Relaxed structures: AgCuF6

In AgCuF6, every F atom was replaced by Cl or Br. Each began in the structure of AgCuF6, and the atoms and the lattice relaxed within its symmetry.

AgCuF6 (R-3), relaxed in r2SCAN (VASP) (doubtful):
{"group": "R-3", "cell": {"a": 5.249, "c": 13.573}, "sites": [["Ag", "3a", 0, 0, 0], ["Cu", "3b", 0, 0, 0.5], ["F", "18f", 0.0147, 0.4125, 0.2465]]}

AgCuF6 (R-3), relaxed in PBEsol (VASP):
{"group": "R-3", "cell": {"a": 5.274, "c": 13.514}, "sites": [["Ag", "3a", 0, 0, 0], ["Cu", "3b", 0, 0, 0.5], ["F", "18f", 0.0129, 0.4143, 0.247]]}

AgCuF6 (R-3), relaxed in vdW-DF3-opt2 (Quantum ESPRESSO):
{"group": "R-3", "cell": {"a": 5.126, "c": 13.8}, "sites": [["Ag", "3a", 0, 0, 0], ["Cu", "3b", 0, 0, 0.5], ["F", "18f", 0.0167, 0.386, 0.246]]}

AgCuF6 (R-3), relaxed in LDA (SIESTA) (doubtful: it relaxed to a cell whose proportions differ from the given one's by over 8%):
{"group": "R-3", "cell": {"a": 4.802, "c": 13.82}, "sites": [["Ag", "3a", 0, 0, 0], ["Cu", "3b", 0, 0, 0.5], ["F", "18f", 0.0007, 0.6841, 0.5794]]}

AgCuCl6 (R-3), unstable to distortion according to a learned potential, relaxed in PBEsol (VASP):
{"group": "R-3", "cell": {"a": 6.152, "c": 15.931}, "sites": [["Ag", "3a", 0, 0, 0], ["Cl", "18f", 0.0104, 0.3654, 0.2471], ["Cu", "3b", 0, 0, 0.5]]}

AgCuCl6 (R-3), unstable to distortion according to a learned potential, relaxed in vdW-DF3-opt2 (Quantum ESPRESSO):
{"group": "R-3", "cell": {"a": 6.021, "c": 16.367}, "sites": [["Ag", "3a", 0, 0, 0], ["Cl", "18f", 0.0006, 0.3199, 0.5803], ["Cu", "3b", 0, 0, 0.5]]}

AgCuCl6 (R-3), unstable to distortion according to a learned potential, relaxed in LDA (SIESTA) (doubtful: it relaxed to a cell whose proportions differ from the given one's by over 8%):
{"group": "R-3", "cell": {"a": 5.701, "c": 16.769}, "sites": [["Ag", "3a", 0, 0, 0], ["Cl", "18f", 0.0115, 0.6509, 0.914], ["Cu", "3b", 0, 0, 0.5]]}

AgCuBr6 (R-3), unstable to distortion according to a learned potential, relaxed in PBEsol (VASP):
{"group": "R-3", "cell": {"a": 6.693, "c": 15.944}, "sites": [["Ag", "3a", 0, 0, 0], ["Br", "18f", 0.0125, 0.6538, 0.2476], ["Cu", "3b", 0, 0, 0.5]]}

AgCuBr6 (R-3), unstable to distortion according to a learned potential, relaxed in vdW-DF3-opt2 (Quantum ESPRESSO):
{"group": "R-3", "cell": {"a": 6.57, "c": 16.535}, "sites": [["Ag", "3a", 0, 0, 0], ["Br", "18f", 0.0035, 0.3226, 0.4194], ["Cu", "3b", 0, 0, 0.5]]}

AgCuBr6 (R-3), unstable to distortion according to a learned potential, relaxed in LDA (SIESTA):
{"group": "R-3", "cell": {"a": 6.46, "c": 15.869}, "sites": [["Ag", "3a", 0, 0, 0], ["Br", "18f", 0.0066, 0.3554, 0.9144], ["Cu", "3b", 0, 0, 0.5]]}
